Relaxed structures: Hg3Zn3SeTe5

In Hg3Zn3SeTe5, one Hg atom in 6 (site 3 of 3) was replaced by Cu, Ga or Au. All runs used one cell of 24 atoms, in which the atoms and the lattice relaxed.

Hg3Zn3SeTe5 (Pm), relaxed in r2SCAN:
{"group": "Pm", "cell": {"a": 6.276, "b": 4.43, "c": 13.281, "beta": 90.08}, "sites": [["Hg", "1a", 0.4787, 0, 0.838], ["Hg", "1a", 0.5032, 0, 0.5041], ["Hg", "1b", 0.0108, 0.5, 0.3253], ["Se", "1b", 0.2252, 0.5, 0.8364], ["Te", "1a", 0.7327, 0, 0.323], ["Te", "1a", 0.7689, 0, 0.6757], ["Te", "1a", 0.7693, 0, 0.0024], ["Te", "1b", 0.2279, 0.5, 0.5132], ["Te", "1b", 0.269, 0.5, 0.1502], ["Zn", "1a", 0.5048, 0, 0.1572], ["Zn", "1b", 0.0025, 0.5, 0.6832], ["Zn", "1b", 0.007, 0.5, 0.9912]]}

Hg3Zn3SeTe5 (Pm), relaxed in PBEsol:
{"group": "Pm", "cell": {"a": 6.231, "b": 4.391, "c": 13.168, "beta": 90.06}, "sites": [["Hg", "1a", 0.0104, 0, 0.3256], ["Hg", "1b", 0.4777, 0.5, 0.8381], ["Hg", "1b", 0.5039, 0.5, 0.5042], ["Se", "1a", 0.2267, 0, 0.8364], ["Te", "1a", 0.2283, 0, 0.5128], ["Te", "1a", 0.2684, 0, 0.1507], ["Te", "1b", 0.7329, 0.5, 0.3232], ["Te", "1b", 0.7687, 0.5, 0.6756], ["Te", "1b", 0.7691, 0.5, 0.002], ["Zn", "1a", 0.0028, 0, 0.6831], ["Zn", "1a", 0.0067, 0, 0.9914], ["Zn", "1b", 0.5044, 0.5, 0.157]]}

Hg3Zn3SeTe5 (Pm), relaxed in r2SCAN+D3(BJ)-ATM:
{"group": "Pm", "cell": {"a": 6.247, "b": 4.408, "c": 13.221, "beta": 90.09}, "sites": [["Hg", "1a", 0.0118, 0, 0.3253], ["Hg", "1b", 0.478, 0.5, 0.8382], ["Hg", "1b", 0.5039, 0.5, 0.504], ["Se", "1a", 0.2251, 0, 0.8365], ["Te", "1a", 0.2277, 0, 0.5134], ["Te", "1a", 0.2691, 0, 0.15], ["Te", "1b", 0.7328, 0.5, 0.3229], ["Te", "1b", 0.7687, 0.5, 0.6759], ["Te", "1b", 0.7693, 0.5, 0.0023], ["Zn", "1a", 0.0023, 0, 0.6832], ["Zn", "1a", 0.0066, 0, 0.9912], ["Zn", "1b", 0.5046, 0.5, 0.1571]]}

Cu substituting for Hg (site 3 of 3) in Hg3Zn3SeTe5 (Pm), 1 in 6, relaxed in r2SCAN:
24
Lattice="-6.1861 4.3928 0.0049 6.1861 4.3928 -0.0049 0.0103 -4.3928 -13.1692" pbc="T T T"
Zn -0.044 4.393 -13.045
Se -1.373 0 -11.074
Se 4.813 0 -10.967
Hg -2.966 2.195 -11.03
Hg 3.22 2.198 -11.035
Zn -0.016 0 -9.021
Zn -0.038 4.393 -8.888
Te -4.731 2.201 -8.843
Te 1.455 2.192 -8.847
Te -1.427 0 -6.772
Hg 3.078 2.138 -6.525
Hg -3.108 2.255 -6.52
Te -1.305 4.393 -6.544
Hg 0.023 0 -4.326
Cu -0.049 4.393 -4.304
Te -4.67 2.027 -4.237
Te 1.516 2.366 -4.241
Te -1.574 4.393 -2.215
Zn -3.106 2.226 -2.138
Zn 3.08 2.167 -2.143
Te 4.53 4.393 -2.012
Te 1.442 2.191 -0.065
Te 1.442 6.595 -0.065
Zn -0.077 4.393 -0.005

Cu substituting for Hg (site 3 of 3) in Hg3Zn3SeTe5 (Pm), 1 in 6, relaxed in PBEsol:
24
Lattice="-6.1295 4.3584 0.0032 6.1295 4.3584 -0.0032 0.0068 -4.3584 -13.0539" pbc="T T T"
Zn -0.047 4.358 -12.931
Se -1.374 0 -10.976
Se 4.755 0 -10.868
Hg -2.941 2.178 -10.936
Hg 3.188 2.18 -10.94
Zn -0.02 0 -8.939
Te -4.691 2.182 -8.764
Te 1.438 2.176 -8.767
Zn -0.045 4.358 -8.801
Te -1.411 0 -6.701
Hg 3.051 2.125 -6.474
Hg -3.079 2.233 -6.471
Te -1.298 4.358 -6.475
Hg 0.032 0 -4.28
Cu -0.048 4.358 -4.265
Te -4.631 2.005 -4.204
Te 1.498 2.354 -4.207
Te -1.554 4.358 -2.204
Zn 3.055 2.146 -2.128
Zn -3.075 2.212 -2.125
Te 4.489 4.358 -1.998
Te 1.428 2.175 -0.066
Te 1.428 6.542 -0.066
Zn -0.076 4.358 -0.008

Cu substituting for Hg (site 3 of 3) in Hg3Zn3SeTe5 (Pm), 1 in 6, relaxed in r2SCAN+D3(BJ)-ATM:
24
Lattice="-6.1694 4.3629 0.0053 6.1694 4.3629 -0.0053 0.0113 -4.3629 -13.1087" pbc="T T T"
Zn -0.04 4.363 -12.984
Se -1.366 0 -11.025
Hg -2.954 2.18 -10.981
Hg 3.216 2.183 -10.986
Se 4.802 0 -10.918
Zn -0.014 0 -8.983
Te -4.716 2.186 -8.804
Te 1.453 2.177 -8.81
Zn -0.036 4.363 -8.848
Te -1.423 0 -6.744
Hg 3.064 2.119 -6.495
Hg -3.106 2.243 -6.49
Te -1.297 4.363 -6.516
Hg 0.01 0 -4.305
Cu -0.052 4.363 -4.283
Te -4.656 2.012 -4.213
Te 1.513 2.351 -4.218
Te -1.57 4.363 -2.202
Zn -3.096 2.213 -2.124
Zn 3.073 2.15 -2.13
Te 4.518 4.363 -1.999
Te 1.438 2.176 -0.064
Te 1.438 6.549 -0.064
Zn -0.075 4.363 -0.008

Ga substituting for Hg (site 3 of 3) in Hg3Zn3SeTe5 (Pm), 1 in 6, relaxed in r2SCAN:
24
Lattice="-6.2741 4.4347 0.0041 6.2741 4.4347 -0.0041 0.0086 -4.4347 -13.246" pbc="T T T"
Zn -0.011 0 -13.183
Zn -0.033 4.435 -13.083
Se -1.384 0 -11.132
Hg -2.948 2.22 -11.1
Hg 3.326 2.214 -11.104
Se 4.895 0 -11.02
Zn -0.006 0 -9.096
Te 1.46 2.206 -8.952
Zn 0.019 4.435 -8.981
Te -4.814 2.228 -8.948
Te -1.427 0 -6.829
Hg -3.159 2.201 -6.686
Hg 3.115 2.234 -6.69
Te -1.389 4.435 -6.656
Hg -0.149 0 -4.302
Te -4.678 2.165 -4.283
Te 1.596 2.27 -4.287
Ga -0.004 4.435 -4.311
Zn -3.192 2.202 -2.093
Zn 3.082 2.233 -2.097
Te -1.668 4.435 -2.107
Te 4.565 4.435 -1.952
Te 1.453 2.205 -0.031
Te 1.453 6.664 -0.031

Ga substituting for Hg (site 3 of 3) in Hg3Zn3SeTe5 (Pm), 1 in 6, relaxed in PBEsol:
24
Lattice="-6.2134 4.3909 -0.0025 6.2134 4.3909 0.0025 -0.0053 -4.3909 -13.1705" pbc="T T T"
Zn -0.024 0 -13.111
Zn -0.047 4.391 -13.008
Se -1.393 0 -11.071
Se 4.823 0 -10.953
Hg -2.94 2.197 -11.041
Hg 3.273 2.193 -11.039
Zn -0.02 0 -9.046
Te -4.773 2.205 -8.901
Te 1.44 2.186 -8.898
Zn -0.002 4.391 -8.929
Te -1.415 0 -6.787
Hg -3.145 2.171 -6.648
Hg 3.068 2.219 -6.646
Te -1.397 4.391 -6.626
Hg -0.146 0 -4.284
Te -4.627 2.147 -4.259
Te 1.587 2.244 -4.257
Ga -0.016 4.391 -4.296
Zn -3.154 2.178 -2.083
Zn 3.06 2.213 -2.08
Te -1.644 4.391 -2.094
Te 4.534 4.391 -1.937
Te 1.447 2.183 -0.025
Te 1.447 6.599 -0.025

Ga substituting for Hg (site 3 of 3) in Hg3Zn3SeTe5 (Pm), 1 in 6, relaxed in r2SCAN+D3(BJ)-ATM:
24
Lattice="-6.2444 4.412 0.0036 6.2444 4.412 -0.0036 0.0076 -4.412 -13.1867" pbc="T T T"
Zn -0.008 0 -13.13
Zn -0.033 4.412 -13.019
Se -1.378 0 -11.088
Hg -2.932 2.209 -11.053
Hg 3.313 2.203 -11.057
Se 4.87 0 -10.964
Zn -0.006 0 -9.06
Te -4.791 2.217 -8.912
Te 1.453 2.195 -8.915
Zn 0.019 4.412 -8.932
Te -1.421 0 -6.804
Hg -3.15 2.189 -6.655
Hg 3.094 2.223 -6.658
Te -1.382 4.412 -6.621
Hg -0.161 0 -4.283
Te -4.657 2.155 -4.262
Te 1.588 2.257 -4.266
Ga -0.003 4.412 -4.292
Zn -3.174 2.192 -2.083
Zn 3.07 2.22 -2.087
Te -1.657 4.412 -2.102
Te 4.543 4.412 -1.935
Te 1.447 2.192 -0.031
Te 1.447 6.632 -0.031

Au substituting for Hg (site 3 of 3) in Hg3Zn3SeTe5 (Pm), 1 in 6, spin-polarized, relaxed in r2SCAN:
24
Lattice="-6.2633 4.3866 0.0053 6.2633 4.3866 -0.0053 0.0112 -4.3866 -13.242" pbc="T T T"
Zn -0.066 0 -13.164
Zn -0.035 4.387 -13.132
Se -1.398 0 -11.085
Se 4.865 0 -11.076
Hg -3.008 2.191 -11.096
Hg 3.256 2.195 -11.101
Zn -0.008 0 -9.051
Zn -0.039 4.387 -9.018
Te -4.797 2.191 -8.917
Te 1.466 2.195 -8.922
Te -1.435 0 -6.801
Te -1.357 4.387 -6.708
Hg 3.115 2.148 -6.619
Hg -3.149 2.238 -6.614
Hg -0.029 0 -4.342
Te -4.634 2.114 -4.265
Te 1.629 2.273 -4.27
Au -0.076 4.387 -4.31
Zn -3.145 2.211 -2.103
Zn 3.118 2.176 -2.108
Te -1.634 4.387 -2.082
Te 4.592 4.387 -2.018
Te 1.451 2.196 -0.051
Te 1.451 6.577 -0.051

Au substituting for Hg (site 3 of 3) in Hg3Zn3SeTe5 (Pm), 1 in 6, spin-polarized, relaxed in PBEsol:
24
Lattice="-6.2085 4.3519 0.0039 6.2085 4.3519 -0.0039 0.0083 -4.3519 -13.1237" pbc="T T T"
Zn -0.068 0 -13.046
Zn -0.038 4.352 -13.017
Se -1.402 0 -10.984
Se 4.807 0 -10.975
Hg -2.984 2.175 -10.999
Hg 3.225 2.177 -11.003
Zn -0.013 0 -8.965
Zn -0.045 4.352 -8.932
Te -4.76 2.173 -8.837
Te 1.449 2.179 -8.841
Te -1.422 0 -6.729
Hg 3.088 2.134 -6.567
Hg -3.121 2.218 -6.563
Te -1.349 4.352 -6.639
Hg -0.016 0 -4.297
Au -0.067 4.352 -4.273
Te -4.595 2.094 -4.23
Te 1.614 2.258 -4.234
Zn -3.114 2.197 -2.086
Zn 3.095 2.155 -2.09
Te -1.613 4.352 -2.07
Te 4.553 4.352 -2.004
Te 1.437 2.179 -0.051
Te 1.437 6.524 -0.051

Au substituting for Hg (site 3 of 3) in Hg3Zn3SeTe5 (Pm), 1 in 6, spin-polarized, relaxed in r2SCAN+D3(BJ)-ATM:
24
Lattice="-6.2388 4.3615 0.0062 6.2388 4.3615 -0.0062 0.0132 -4.3615 -13.18" pbc="T T T"
Zn -0.062 0 -13.102
Zn -0.031 4.361 -13.072
Hg 3.247 2.182 -11.051
Se -1.391 0 -11.033
Se 4.848 0 -11.026
Hg -2.992 2.179 -11.045
Zn -0.006 0 -9.008
Zn -0.036 4.361 -8.977
Te -4.776 2.179 -8.877
Te 1.463 2.183 -8.883
Te -1.429 0 -6.771
Te -1.347 4.361 -6.68
Hg 3.1 2.134 -6.589
Hg -3.139 2.228 -6.582
Hg -0.033 0 -4.322
Au -0.079 4.361 -4.287
Te -4.614 2.102 -4.242
Te 1.624 2.259 -4.248
Zn -3.131 2.199 -2.09
Zn 3.107 2.162 -2.097
Te -1.629 4.361 -2.067
Te 4.575 4.361 -2.008
Te 1.445 2.184 -0.051
Te 1.445 6.539 -0.051
